Relaxed structures: Sc2WBiO8

In Sc2WBiO8, one O atom in 16 (next to 2 Sc and 1 W) was replaced by N or S. All runs used one cell of 24 atoms, in which the atoms and the lattice relaxed.

Sc2WBiO8 (Cmmm), relaxed in PBEsol (VASP):
{"group": "Cmmm", "cell": {"a": 6.698, "b": 6.864, "c": 6.528}, "sites": [["Bi", "2a", 0, 0, 0], ["O", "4g", 0.1805, 0.5, 0], ["O", "4h", 0.2116, 0.5, 0.5], ["O", "8n", 0, 0.1921, 0.2837], ["Sc", "4l", 0, 0.5, 0.2582], ["W", "2d", 0, 0, 0.5]]}

Sc2WBiO8 (Cmmm), relaxed in PBEsol+D3(BJ)-ATM (our DFT code):
{"group": "Cmmm", "cell": {"a": 6.659, "b": 6.816, "c": 6.495}, "sites": [["Bi", "2a", 0, 0, 0], ["O", "4g", 0.1807, 0.5, 0], ["O", "4h", 0.2115, 0.5, 0.5], ["O", "8n", 0, 0.1924, 0.2833], ["Sc", "4l", 0, 0.5, 0.2579], ["W", "2d", 0, 0, 0.5]]}

Sc2WBiO8 (Cmmm), relaxed in HSE06 (our DFT code):
{"group": "Cmmm", "cell": {"a": 6.694, "b": 6.865, "c": 6.491}, "sites": [["Bi", "2a", 0, 0, 0], ["O", "4g", 0.1834, 0.5, 0], ["O", "4h", 0.2138, 0.5, 0.5], ["O", "8n", 0, 0.1901, 0.2827], ["Sc", "4l", 0, 0.5, 0.2565], ["W", "2d", 0, 0, 0.5]]}

N substituting for O (next to 2 Sc and 1 W) in Sc2WBiO8 (Cmmm), 1 in 16, relaxed in r2SCAN (our DFT code):
{"group": "Imm2", "cell": {"a": 6.883, "b": 12.95, "c": 6.703}, "sites": [["Bi", "4d", 0, 0.2514, 0.0016], ["N", "2b", 0, 0.5, 0.2862], ["O", "2a", 0, 0, 0.2851], ["O", "2a", 0, 0, 0.711], ["O", "2b", 0, 0.5, 0.7024], ["O", "4d", 0, 0.2473, 0.69], ["O", "4d", 0, 0.2509, 0.3127], ["O", "8e", 0.1883, 0.1108, 0.9995], ["O", "8e", 0.1915, 0.3873, 0.9911], ["Sc", "4d", 0, 0.1214, 0.4958], ["Sc", "4d", 0, 0.3813, 0.5158], ["W", "2a", 0, 0, 0.9975], ["W", "2b", 0, 0.5, 0.0239]]}

N substituting for O (next to 2 Sc and 1 W) in Sc2WBiO8 (Cmmm), 1 in 16, relaxed in PBEsol (VASP):
{"group": "Imm2", "cell": {"a": 6.882, "b": 12.959, "c": 6.695}, "sites": [["Bi", "4d", 0, 0.2514, 0.9982], ["N", "2b", 0, 0.5, 0.7119], ["O", "2a", 0, 0, 0.2905], ["O", "2a", 0, 0, 0.7136], ["O", "2b", 0, 0.5, 0.2963], ["O", "4d", 0, 0.2473, 0.3119], ["O", "4d", 0, 0.2511, 0.6849], ["O", "8e", 0.1893, 0.1105, 0.0006], ["O", "8e", 0.1924, 0.3879, 0.0092], ["Sc", "4d", 0, 0.1212, 0.5041], ["Sc", "4d", 0, 0.3816, 0.485], ["W", "2a", 0, 0, 0.0027], ["W", "2b", 0, 0.5, 0.9778]]}

N substituting for O (next to 2 Sc and 1 W) in Sc2WBiO8 (Cmmm), 1 in 16, relaxed in PBEsol+D3(BJ)-ATM (our DFT code):
{"group": "Imm2", "cell": {"a": 6.831, "b": 12.893, "c": 6.655}, "sites": [["Bi", "4d", 0, 0.2514, 0.0019], ["N", "2b", 0, 0.5, 0.2889], ["O", "2a", 0, 0, 0.2863], ["O", "2a", 0, 0, 0.7093], ["O", "2b", 0, 0.5, 0.7038], ["O", "4d", 0, 0.2472, 0.6883], ["O", "4d", 0, 0.2513, 0.315], ["O", "8e", 0.1896, 0.1107, 0.9993], ["O", "8e", 0.1927, 0.3877, 0.9905], ["Sc", "4d", 0, 0.1212, 0.4959], ["Sc", "4d", 0, 0.3815, 0.5152], ["W", "2a", 0, 0, 0.9972], ["W", "2b", 0, 0.5, 0.0224]]}

N substituting for O (next to 2 Sc and 1 W) in Sc2WBiO8 (Cmmm), 1 in 16, relaxed in HSE06 (our DFT code):
{"group": "Imm2", "cell": {"a": 6.881, "b": 12.889, "c": 6.685}, "sites": [["Bi", "4d", 0, 0.2515, 0.0016], ["N", "2b", 0, 0.5, 0.2847], ["O", "2a", 0, 0, 0.2845], ["O", "2a", 0, 0, 0.7117], ["O", "2b", 0, 0.5, 0.702], ["O", "4d", 0, 0.2474, 0.6914], ["O", "4d", 0, 0.2508, 0.3111], ["O", "8e", 0.1871, 0.1112, 0.9995], ["O", "8e", 0.1905, 0.3864, 0.9915], ["Sc", "4d", 0, 0.1218, 0.4961], ["Sc", "4d", 0, 0.3809, 0.5159], ["W", "2a", 0, 0, 0.9977], ["W", "2b", 0, 0.5, 0.0236]]}

S substituting for O (next to 2 Sc and 1 W) in Sc2WBiO8 (Cmmm), 1 in 16, relaxed in r2SCAN (our DFT code):
{"group": "Imm2", "cell": {"a": 6.802, "b": 13.223, "c": 7.057}, "sites": [["Bi", "4d", 0, 0.2517, 0.014], ["O", "2a", 0, 0, 0.6836], ["O", "2b", 0, 0.5, 0.2792], ["O", "2b", 0, 0.5, 0.726], ["O", "4d", 0, 0.2557, 0.3322], ["O", "4d", 0, 0.2621, 0.6967], ["O", "8e", 0.1917, 0.104, 0.9733], ["O", "8e", 0.194, 0.3926, 0.0084], ["S", "2a", 0, 0, 0.284], ["Sc", "4d", 0, 0.1416, 0.5216], ["Sc", "4d", 0, 0.381, 0.5108], ["W", "2a", 0, 0, 0.9392], ["W", "2b", 0, 0.5, 0.0111]]}

S substituting for O (next to 2 Sc and 1 W) in Sc2WBiO8 (Cmmm), 1 in 16, relaxed in PBEsol (VASP):
{"group": "Imm2", "cell": {"a": 6.794, "b": 13.216, "c": 7.04}, "sites": [["Bi", "4d", 0, 0.2516, 0.9858], ["O", "2a", 0, 0, 0.3183], ["O", "2b", 0, 0.5, 0.275], ["O", "2b", 0, 0.5, 0.7193], ["O", "4d", 0, 0.2558, 0.6671], ["O", "4d", 0, 0.2625, 0.3038], ["O", "8e", 0.1923, 0.1043, 0.0253], ["O", "8e", 0.1957, 0.3929, 0.9928], ["S", "2a", 0, 0, 0.7154], ["Sc", "4d", 0, 0.1419, 0.4774], ["Sc", "4d", 0, 0.381, 0.4902], ["W", "2a", 0, 0, 0.0597], ["W", "2b", 0, 0.5, 0.991]]}

S substituting for O (next to 2 Sc and 1 W) in Sc2WBiO8 (Cmmm), 1 in 16, relaxed in PBEsol+D3(BJ)-ATM (our DFT code):
{"group": "Imm2", "cell": {"a": 6.744, "b": 13.144, "c": 6.996}, "sites": [["Bi", "4d", 0, 0.2513, 0.0148], ["O", "2a", 0, 0, 0.6806], ["O", "2b", 0, 0.5, 0.2814], ["O", "2b", 0, 0.5, 0.7245], ["O", "4d", 0, 0.2559, 0.3328], ["O", "4d", 0, 0.2626, 0.6968], ["O", "8e", 0.1925, 0.1045, 0.9736], ["O", "8e", 0.1959, 0.3927, 0.0074], ["S", "2a", 0, 0, 0.2845], ["Sc", "4d", 0, 0.142, 0.5226], ["Sc", "4d", 0, 0.3812, 0.5109], ["W", "2a", 0, 0, 0.939], ["W", "2b", 0, 0.5, 0.0103]]}

S substituting for O (next to 2 Sc and 1 W) in Sc2WBiO8 (Cmmm), 1 in 16, relaxed in HSE06 (our DFT code):
{"group": "Imm2", "cell": {"a": 6.78, "b": 13.216, "c": 7.062}, "sites": [["Bi", "4d", 0, 0.2521, 0.9859], ["O", "2a", 0, 0, 0.3152], ["O", "2b", 0, 0.5, 0.2751], ["O", "2b", 0, 0.5, 0.7258], ["O", "4d", 0, 0.2564, 0.667], ["O", "4d", 0, 0.2619, 0.3031], ["O", "8e", 0.1907, 0.1031, 0.0234], ["O", "8e", 0.1941, 0.393, 0.9951], ["S", "2a", 0, 0, 0.7141], ["Sc", "4d", 0, 0.1431, 0.4784], ["Sc", "4d", 0, 0.3805, 0.4877], ["W", "2a", 0, 0, 0.0619], ["W", "2b", 0, 0.5, 0.9897]]}
